Relaxed structures: La6SnBi

One point defect at a time was put into La6SnBi: La vacancy (next to 4 Bi and 8 La); Bi-on-La antisite (next to 2 Bi, 8 La and 2 Sn); Sn-on-Bi antisite. The perfect cell has 32 atoms. Its lattice was held, and the atoms relaxed.

A neutral La vacancy (next to 4 Bi and 8 La) in La6SnBi (P4/mmm), 32-atom cell, relaxed in r2SCAN:
{"group": "I4/mmm", "cell": {"a": 10.107, "c": 20.233}, "sites": [["Bi", "8h", 0.2466, 0.2466, 0.5], ["La", "2b", 0, 0, 0.5], ["La", "4c", 0, 0.5, 0], ["La", "4d", 0, 0.5, 0.25], ["La", "4e", 0, 0, 0.2536], ["La", "16n", 0, 0.2384, 0.1214], ["La", "16n", 0, 0.254, 0.373], ["Sn", "8f", 0.25, 0.25, 0.25]]}

A neutral La vacancy (next to 4 Bi and 8 La) in La6SnBi (P4/mmm), 32-atom cell, relaxed in PBEsol:
{"group": "I4/mmm", "cell": {"a": 9.916, "c": 19.841}, "sites": [["Bi", "8h", 0.2479, 0.2479, 0.5], ["La", "2b", 0, 0, 0.5], ["La", "4c", 0, 0.5, 0], ["La", "4d", 0, 0.5, 0.25], ["La", "4e", 0, 0, 0.2527], ["La", "16n", 0, 0.2399, 0.122], ["La", "16n", 0, 0.253, 0.3735], ["Sn", "8f", 0.25, 0.25, 0.25]]}

A neutral Bi-on-La antisite (next to 2 Bi, 8 La and 2 Sn) in La6SnBi (P4/mmm), 32-atom cell, relaxed in r2SCAN:
32
Lattice="0 10.1071 0 -10.1071 0 0 5.0535 5.0535 10.1164" pbc="T T T"
La -5.054 5.07 0.029
La -5.054 10.09 0.029
La 0 5.019 0.074
Sn -7.576 7.58 0.089
Sn -2.532 7.58 0.089
La 0 10.142 0.074
Bi 0 2.527 2.347
La 0 7.58 2.446
La -5.054 2.527 2.503
La -7.625 4.789 2.512
La -2.482 4.789 2.512
La -5.054 7.58 2.503
La -7.625 10.372 2.512
La -2.482 10.372 2.512
La 0 4.772 4.905
Bi -7.624 7.58 4.936
Bi -2.483 7.58 4.936
La 0 10.389 4.905
La -5.054 5.113 5.088
La -5.054 10.048 5.088
Bi -7.404 12.634 5.302
Bi -2.703 12.634 5.302
La -5.054 7.58 7.406
La 0 7.58 7.366
La -2.511 5.12 7.66
La 2.511 5.12 7.66
La -2.511 10.041 7.66
La 2.511 10.041 7.66
La 0 12.634 7.74
La -5.054 12.634 7.915
Sn -2.361 7.58 9.933
Sn 2.361 7.58 9.933

A neutral Bi-on-La antisite (next to 2 Bi, 8 La and 2 Sn) in La6SnBi (P4/mmm), 32-atom cell, relaxed in PBEsol:
32
Lattice="0 9.9164 0 -9.9164 0 0 4.9582 4.9582 9.9205" pbc="T T T"
La -4.958 0.018 0.038
La 0 0.042 0.041
La -4.958 4.94 0.038
La 0 4.917 0.041
Sn -7.431 7.437 0.076
Sn -2.485 7.437 0.076
Bi 0 2.479 2.326
La 0 7.437 2.421
La -4.958 2.479 2.454
La -7.502 4.778 2.46
La -2.415 4.778 2.46
La -4.958 7.437 2.46
La -7.502 10.097 2.46
La -2.415 10.097 2.46
La 0 4.762 4.861
Bi -7.467 7.437 4.869
Bi -2.45 7.437 4.869
La 0 10.113 4.861
La -4.958 4.984 4.968
La -4.958 9.891 4.968
Bi -7.305 12.396 5.142
Bi -2.611 12.396 5.142
La -4.958 7.437 7.324
La 0 7.437 7.263
La -2.466 4.991 7.499
La 2.466 4.991 7.499
La -2.466 9.883 7.499
La 2.466 9.883 7.499
La 0 12.396 7.565
La -4.958 12.396 7.698
Sn -2.36 7.437 9.774
Sn 2.36 7.437 9.774

A neutral Sn-on-Bi antisite in La6SnBi (P4/mmm), 32-atom cell, relaxed in r2SCAN:
{"group": "I4/mmm", "cell": {"a": 10.107, "c": 20.233}, "sites": [["Bi", "2a", 0, 0, 0], ["Bi", "4c", 0, 0.5, 0], ["La", "8f", 0.25, 0.25, 0.25], ["La", "8h", 0.2461, 0.2461, 0.5], ["La", "16n", 0, 0.2473, 0.1271], ["La", "16n", 0, 0.2485, 0.3742], ["Sn", "2b", 0, 0, 0.5], ["Sn", "4d", 0, 0.5, 0.25], ["Sn", "4e", 0, 0, 0.2506]]}

A neutral Sn-on-Bi antisite in La6SnBi (P4/mmm), 32-atom cell, relaxed in PBEsol:
{"group": "I4/mmm", "cell": {"a": 9.916, "c": 19.841}, "sites": [["Bi", "2a", 0, 0, 0], ["Bi", "4c", 0, 0.5, 0], ["La", "8f", 0.25, 0.25, 0.25], ["La", "8h", 0.2477, 0.2477, 0.5], ["La", "16n", 0, 0.2487, 0.374], ["La", "16n", 0, 0.2492, 0.1264], ["Sn", "2b", 0, 0, 0.5], ["Sn", "4d", 0, 0.5, 0.25], ["Sn", "4e", 0, 0, 0.25]]}
